Relaxed structures: Ba2Zn3Al

In Ba2Zn3Al, every Zn atom was replaced by Li, Cu or Ga. Each began in the structure of Ba2Zn3Al, and the atoms and the lattice relaxed within its symmetry.

Ba2Ga3Al (Cm), relaxed in PBEsol:
{"group": "Cm", "cell": {"a": 11.355, "b": 4.408, "c": 7.858, "beta": 126.43}, "sites": [["Al", "2a", 0.3043, 0, 0.5998], ["Ba", "2a", 0.003, 0, 0.0053], ["Ba", "2a", 0.3879, 0.5, 0.3408], ["Ga", "2a", 0.0852, 0.5, 0.7458], ["Ga", "2a", 0.1536, 0.5, 0.4782], ["Ga", "2a", 0.2363, 0, 0.8687]]}

Ba2Li3Al (Cm), held on the lattice of Ba2Zn3Al, relaxed in PBEsol:
{"group": "Cm", "cell": {"a": 11.069, "b": 4.71, "c": 8.023, "beta": 132.96}, "sites": [["Al", "2a", 0.2631, 0, 0.5699], ["Ba", "2a", 0.0148, 0, 0.9809], ["Ba", "2a", 0.3752, 0.5, 0.3745], ["Li", "2a", 0.1026, 0.5, 0.4122], ["Li", "2a", 0.1147, 0.5, 0.7625], ["Li", "2a", 0.2998, 0, 0.9386]]}
